Tetragonal RbAlO2 from first principles

The starting structure is a calculated one from the Alexandria database (agm003119962).

We optimised the atoms and lattice with plane-wave HSE06 in VASP, keeping the symmetry. We then ran RPA@r2SCAN (VASP) on the result. For comparison we relaxed it with r2SCAN (VASP).

Computing times, on virtual CPUs of a shared Intel Xeon server
Method | k-points | One run
HSE06 (VASP) | 4×4×4 | 8 min on 8 CPUs
r2SCAN (VASP) | 6×6×6 | 2.2 min on 1 CPU
mBEEF (VASP) | 6×6×6 | 2.6 min on 1 CPU
revTPSS (VASP) | 6×6×6 | 2.2 min on 2 CPUs
M06-SX (VASP) | 3×3×3 | 1.8 min on 8 CPUs
RPA@r2SCAN (VASP) | n/a | 57 min on 16 CPUs
HSE06+BSE (VASP) | 6×6×6 | 14 min on 16 CPUs
One run is the wall time to compute the 8-atom cell from scratch, at fixed geometry with those k-points, plus any analysis of its bands, orbitals and charges, which differs between methods. Semilocal runs correct the energies, forces and stresses of HSE06 (VASP) and M06-SX (VASP) for a coarse k-mesh, and a single run's time leaves them out. The time of a method with +BSE in its name includes its semilocal bands and screening, but not the run whose gap it borrows. The RPA's time for a cell covers about twenty starts of its program, on the primitive cell and several k-meshes, which count as one run.

The RPA's numerical error is about 5 meV per atom in a crystal with a clear gap and 15 in one without, or at times three times that, so it doesn't resolve smaller differences.

Property | HSE06 | r2SCAN | RPA@r2SCAN
Band gap (eV) | 5.61 | 4.74 | n/a
Formation energy (eV/atom) | −2.654 | −2.837 | −2.864
Volume per atom (Å³) | 15.56 | 15.48 | n/a
Harmonic-mean electron mass (m_e) | n/a | 0.388 | n/a
Harmonic-mean hole mass (m_e) | n/a | 1.83 | n/a

In HSE06 the gap is direct; the valence edge is mainly O p; the conduction edge is mainly O s and Rb s. Excitons were added by the Bethe-Salpeter equation (HSE06+BSE, in VASP), on PBEsol bands moved rigidly to the gap of HSE06. The equation's k-mesh and limited bands can put its refractive index 5% off, or 10% near the absorption edge. HSE06's gap is often 1 to 3 eV too narrow in a wide-gap crystal, and about 1 eV in a thin film, which puts the excitons too low by as much, and an index up to 15% too high. In HSE06+BSE, the mean refractive index at 589 nm is 1.74.

At 0 K, PBEsol in the program Quantum ESPRESSO finds no imaginary vibration at the zone centre, though the machine-learned potential MACE-MPA-0 finds a vibration that is very soft or unstable.

data_RbAlO2
_symmetry_space_group_name_H-M 'I-42d'
_symmetry_Int_Tables_number 122
_cell_length_a 5.609
_cell_length_b 5.609
_cell_length_c 7.914
_cell_angle_alpha 90
_cell_angle_beta 90
_cell_angle_gamma 90
loop_
_atom_site_label
_atom_site_fract_x
_atom_site_fract_y
_atom_site_fract_z
O1 0.4323 0.25 0.125
Al1 0 0 0.5
Rb1 0 0 0